Relaxed structures: NiHg4

One point defect at a time was put into NiHg4: Ni vacancy; Hg-on-Ni antisite; N interstitial. The perfect cell has 25 atoms. Its lattice was held, and the atoms relaxed.

NiHg4 (Im-3m), relaxed in r2SCAN:
{"group": "Im-3m", "cell": {"a": 6.076}, "sites": [["Hg", "8c", 0.25, 0.25, 0.25], ["Ni", "2a", 0, 0, 0]]}

NiHg4 (Im-3m), relaxed in PBEsol:
{"group": "Im-3m", "cell": {"a": 6.015}, "sites": [["Hg", "8c", 0.25, 0.25, 0.25], ["Ni", "2a", 0, 0, 0]]}

A neutral Ni vacancy in NiHg4 (Im-3m), 25-atom cell, relaxed in r2SCAN:
{"group": "R-3m", "cell": {"a": 8.593, "c": 26.31}, "sites": [["Hg", "3b", 0, 0, 0.5], ["Hg", "6c", 0, 0, 0.0975], ["Hg", "6c", 0, 0, 0.3], ["Hg", "9d", 0, 0.5, 0.5], ["Hg", "18h", 0.0001, 0.5001, 0.1], ["Hg", "18h", 0.0055, 0.5028, 0.6989], ["Ni", "6c", 0, 0, 0.1996], ["Ni", "6c", 0, 0, 0.4002]]}

A neutral Ni vacancy in NiHg4 (Im-3m), 25-atom cell, relaxed in PBEsol:
{"group": "R-3m", "cell": {"a": 8.506, "c": 26.044}, "sites": [["Hg", "3b", 0, 0, 0.5], ["Hg", "6c", 0, 0, 0.0973], ["Hg", "6c", 0, 0, 0.2998], ["Hg", "9d", 0, 0.5, 0.5], ["Hg", "18h", 0.0001, 0.5, 0.0999], ["Hg", "18h", 0.006, 0.503, 0.6988], ["Ni", "6c", 0, 0, 0.1993], ["Ni", "6c", 0, 0, 0.3999]]}

A neutral Hg-on-Ni antisite in NiHg4 (Im-3m), 25-atom cell, relaxed in r2SCAN:
25
Lattice="6.076 -6.076 0 0 -6.076 -6.076 3.038 9.114 -3.038" pbc="T T T"
Hg 9.1 -3.032 -9.1
Hg 7.58 -7.587 -7.583
Hg 4.542 -4.55 -7.579
Hg 4.509 -1.544 -7.563
Hg 7.501 -4.629 -7.501
Hg 7.492 -1.451 -7.498
Hg 4.609 1.441 -7.497
Ni 6.041 -6.09 -6.041
Ni 6.026 -0.03 -6.027
Hg 4.551 -7.584 -4.553
Hg 4.575 -4.537 -4.57
Hg 1.521 -1.485 -4.576
Hg 7.498 1.441 -4.61
Hg 7.581 -4.553 -4.542
Hg 1.59 -4.47 -4.477
Hg 4.541 -1.513 -4.542
Hg 7.562 -1.546 -4.511
Hg 4.511 1.508 -4.51
Hg 4.534 4.554 -4.534
Ni 3.058 -2.998 -3.058
Ni 3.044 3.065 -3.043
Hg 4.475 -4.466 -1.586
Hg 1.587 -1.577 -1.593
Hg 1.582 1.606 -1.584
Hg 4.572 -1.48 -1.521

A neutral Hg-on-Ni antisite in NiHg4 (Im-3m), 25-atom cell, relaxed in PBEsol:
25
Lattice="6.0146 -6.0146 0 0 -6.0146 -6.0146 3.0073 9.0219 -3.0073" pbc="T T T"
Hg 9.007 -3.002 -9.008
Hg 7.502 -7.513 -7.506
Hg 4.497 -4.502 -7.501
Hg 4.464 -1.524 -7.489
Hg 7.427 -4.583 -7.428
Hg 7.42 -1.441 -7.425
Hg 4.557 1.43 -7.424
Ni 5.979 -6.03 -5.98
Ni 5.967 -0.027 -5.968
Hg 7.424 1.428 -4.557
Hg 4.502 -7.51 -4.503
Hg 4.528 -4.493 -4.52
Hg 7.505 -4.508 -4.496
Hg 1.502 -1.475 -4.529
Hg 4.496 -1.498 -4.497
Hg 7.489 -1.528 -4.47
Hg 4.47 1.496 -4.468
Hg 4.492 4.514 -4.489
Hg 1.572 -4.43 -4.435
Ni 3.025 -2.97 -3.025
Ni 3.013 3.034 -3.014
Hg 4.436 -4.421 -1.565
Hg 1.567 -1.556 -1.575
Hg 1.565 1.585 -1.567
Hg 4.522 -1.466 -1.505

A neutral N interstitial in NiHg4 (Im-3m), 25-atom cell, relaxed in r2SCAN:
26
Lattice="6.076 -6.076 0 0 -6.076 -6.076 3.038 9.114 -3.038" pbc="T T T"
Hg 7.596 -4.484 -7.666
Hg 4.561 -1.477 -7.599
Hg 7.6 -1.448 -7.648
Hg 4.574 1.572 -7.648
Ni 6.1 -6.001 -6.154
Ni 6.094 0.075 -6.151
Hg 1.507 -4.533 -4.755
Hg 1.66 -1.319 -4.764
Hg 4.644 -7.552 -4.598
Hg 4.568 -4.514 -4.62
Hg 7.589 -4.443 -4.636
Hg 4.631 -1.467 -4.612
Hg 7.589 -1.459 -4.618
Hg 4.557 1.52 -4.6
Hg 7.589 1.578 -4.622
Hg 4.497 4.459 -4.465
Ni 3.068 -2.934 -3.148
N 1.286 -3.11 -2.952
Ni 3.032 3.041 -3.042
Hg 4.546 -4.482 -1.591
Hg 4.56 -1.454 -1.564
Hg 7.589 -1.439 -1.637
Hg 1.507 1.595 -1.597
Hg 4.555 1.555 -1.555
Hg 1.49 -1.321 -1.543
Ni 6.05 -6.006 -0.064

A neutral N interstitial in NiHg4 (Im-3m), 25-atom cell, relaxed in PBEsol:
26
Lattice="6.0146 -6.0146 0 0 -6.0146 -6.0146 3.0073 9.0219 -3.0073" pbc="T T T"
Hg 7.496 -4.425 -7.604
Hg 7.549 -1.423 -7.567
Hg 4.514 -1.465 -7.523
Hg 4.498 1.525 -7.539
Ni 6.027 -5.928 -6.102
Ni 6.028 0.053 -6.068
Hg 1.549 -4.566 -4.672
Hg 1.549 -1.325 -4.69
Hg 4.535 -7.461 -4.568
Hg 4.527 -4.46 -4.563
Hg 7.52 -4.402 -4.595
Hg 7.561 -1.431 -4.584
Hg 7.548 1.553 -4.592
Hg 4.553 -1.465 -4.55
Hg 4.514 1.508 -4.55
Hg 4.554 4.448 -4.448
Ni 2.983 -2.952 -3.063
N 1.166 -2.949 -3.065
Ni 3.011 3.044 -3.044
Hg 4.527 -4.451 -1.563
Hg 4.526 -1.451 -1.555
Hg 7.52 -1.419 -1.613
Hg 1.491 1.587 -1.587
Hg 4.495 1.548 -1.548
Hg 1.548 -1.342 -1.449
Ni 6.006 -5.955 -0.06
